Relaxed structures: InAs

In InAs, a fraction x of the As atoms was replaced by Sb. Every composition used one cell of 8 atoms with 4 of these sites, and the atoms and the lattice relaxed.

InAs (Fm-3m), relaxed in SCAN+rVV10 (VASP):
{"group": "Fm-3m", "cell": {"a": 5.659}, "sites": [["As", "4b", 0, 0, 0.5], ["In", "4a", 0, 0, 0]]}

In4SbAs3 (Pm-3m), relaxed in SCAN+rVV10 (VASP):
{"group": "Pm-3m", "cell": {"a": 5.766}, "sites": [["As", "3d", 0, 0, 0.5], ["In", "1a", 0, 0, 0], ["In", "3c", 0, 0.5, 0.5], ["Sb", "1b", 0.5, 0.5, 0.5]]}

In4SbAs3 (Pm-3m), relaxed in HSE06 (our DFT code):
{"group": "Pm-3m", "cell": {"a": 5.789}, "sites": [["As", "3d", 0, 0, 0.5], ["In", "1a", 0, 0, 0], ["In", "3c", 0, 0.5, 0.5], ["Sb", "1b", 0.5, 0.5, 0.5]]}

In4SbAs3 (Pm-3m), relaxed in LDA (CP2K):
{"group": "Pm-3m", "cell": {"a": 5.722}, "sites": [["As", "3d", 0, 0, 0.5], ["In", "1a", 0, 0, 0], ["In", "3c", 0, 0.5, 0.5], ["Sb", "1b", 0.5, 0.5, 0.5]]}

In2SbAs (P4/mmm), relaxed in PBEsol (our DFT code):
{"group": "P4/mmm", "cell": {"a": 4.141, "c": 5.86}, "sites": [["As", "1c", 0.5, 0.5, 0], ["In", "1a", 0, 0, 0], ["In", "1d", 0.5, 0.5, 0.5], ["Sb", "1b", 0, 0, 0.5]]}

In2SbAs (P4/mmm), relaxed in LDA (VASP):
{"group": "P4/mmm", "cell": {"a": 4.109, "c": 5.814}, "sites": [["As", "1c", 0.5, 0.5, 0], ["In", "1a", 0, 0, 0], ["In", "1d", 0.5, 0.5, 0.5], ["Sb", "1b", 0, 0, 0.5]]}

In2SbAs (P4/mmm), relaxed in SCAN+rVV10 (VASP):
{"group": "P4/mmm", "cell": {"a": 4.149, "c": 5.877}, "sites": [["As", "1c", 0.5, 0.5, 0], ["In", "1a", 0, 0, 0], ["In", "1d", 0.5, 0.5, 0.5], ["Sb", "1b", 0, 0, 0.5]]}

In2SbAs (P4/mmm), relaxed in r2SCAN (our DFT code):
{"group": "P4/mmm", "cell": {"a": 4.168, "c": 5.908}, "sites": [["As", "1c", 0.5, 0.5, 0], ["In", "1a", 0, 0, 0], ["In", "1d", 0.5, 0.5, 0.5], ["Sb", "1b", 0, 0, 0.5]]}

In2SbAs (P4/mmm), relaxed in HSE06 (our DFT code):
{"group": "P4/mmm", "cell": {"a": 4.166, "c": 5.892}, "sites": [["As", "1c", 0.5, 0.5, 0], ["In", "1a", 0, 0, 0], ["In", "1d", 0.5, 0.5, 0.5], ["Sb", "1b", 0, 0, 0.5]]}

In4Sb3As (Pm-3m), unstable to distortion according to a learned potential, relaxed in SCAN+rVV10 (VASP):
{"group": "Pm-3m", "cell": {"a": 5.95}, "sites": [["As", "1a", 0, 0, 0], ["In", "1b", 0.5, 0.5, 0.5], ["In", "3d", 0, 0, 0.5], ["Sb", "3c", 0, 0.5, 0.5]]}

In4Sb3As (Pm-3m), unstable to distortion according to a learned potential, relaxed in r2SCAN (our DFT code):
{"group": "Pm-3m", "cell": {"a": 5.997}, "sites": [["As", "1a", 0, 0, 0], ["In", "1b", 0.5, 0.5, 0.5], ["In", "3d", 0, 0, 0.5], ["Sb", "3c", 0, 0.5, 0.5]]}

In4Sb3As (Pm-3m), unstable to distortion according to a learned potential, relaxed in HSE06 (our DFT code):
{"group": "Pm-3m", "cell": {"a": 5.985}, "sites": [["As", "1a", 0, 0, 0], ["In", "1b", 0.5, 0.5, 0.5], ["In", "3d", 0, 0, 0.5], ["Sb", "3c", 0, 0.5, 0.5]]}

In4Sb3As (Pm-3m), unstable to distortion according to a learned potential, relaxed in LDA (CP2K):
{"group": "Pm-3m", "cell": {"a": 5.912}, "sites": [["As", "1a", 0, 0, 0], ["In", "1b", 0.5, 0.5, 0.5], ["In", "3d", 0, 0, 0.5], ["Sb", "3c", 0, 0.5, 0.5]]}

InSb (Fm-3m), relaxed in SCAN+rVV10 (VASP):
{"group": "Fm-3m", "cell": {"a": 6.034}, "sites": [["In", "4a", 0, 0, 0], ["Sb", "4b", 0, 0, 0.5]]}
